Computed properties of WNbMo6 (Amm2)

WNbMo6 was modelled from TiNbMo6 (Amm2) by replacing Ti by W.

How was it computed?
The geometry is from r2SCAN (our DFT code, 500 eV cutoff) under symmetry constraints. Values from PBEsol (our DFT code) follow a separate relaxation.

Computing times, on virtual CPUs of a shared AMD EPYC server
Method | k-points | One run
r2SCAN (our DFT code) | 9×8×8 | 2 min on 1 CPU
PBEsol (our DFT code) | 9×8×8 | 82 s on 1 CPU
TPSS (VASP) | 9×8×8 | not given
HSE06 (our DFT code) | 7×7×7 | 60 s on 8 CPUs
sX-LDA (VASP) | 8×6×6 | not given
One run is the wall time to compute the 8-atom cell from scratch, at fixed geometry with those k-points, plus any analysis of its bands, orbitals and charges, which differs between methods. sX-LDA (VASP) takes its exact exchange from every second k-point along each axis.

The resistivity is only the part that phonons cause in a perfect, ordered crystal, by the Boltzmann equation with harmonic phonons and no thermal expansion. In tests, half of 74 compounds measured 1.1 to 2 times r2SCAN's value, or 1.2 to 2.1 times PBEsol's, in part from their defects. A quarter measured more, carbides often several times as much, and a few about a third less than was computed. Spin-orbit coupling is left out, and can matter with W: in tests with Ta, W, Re, Ir and Pt, leaving it out put the resistivity 4 to 36% low. The mean over directions is the inverse of the mean conductivity, and is near a polycrystal's value.

What does the calculation predict?
Method | Formation energy (eV/atom) | Volume per atom (Å³) | Resistivity from phonons at 300 K (mean over directions), in μΩ cm | Bulk modulus (GPa)
r2SCAN | −0.052 | 15.92 | 5.03 | n/a
PBEsol | −0.052 | 15.60 | 4.89 | 273

It has no band gap in r2SCAN, and the states at the Fermi level are mainly Mo d. It has none in HSE06 or sX-LDA either.

What is known of its stability?
At 0 K, r2SCAN finds no imaginary vibration in a supercell of 96 atoms.

Where are the atoms?
data_WNbMo6
_symmetry_space_group_name_H-M 'Amm2'
_symmetry_Int_Tables_number 38
_cell_length_a 4.478
_cell_length_b 6.334
_cell_length_c 8.981
_cell_angle_alpha 90
_cell_angle_beta 90
_cell_angle_gamma 90
loop_
_atom_site_label
_atom_site_fract_x
_atom_site_fract_y
_atom_site_fract_z
W1 0 0 0.9998
Nb1 0.5 0 0.7507
Mo1 0 0 0.4999
Mo2 0.5 0 0.249
Mo3 0 0.2477 0.25
Mo4 0.5 0.2496 0.4999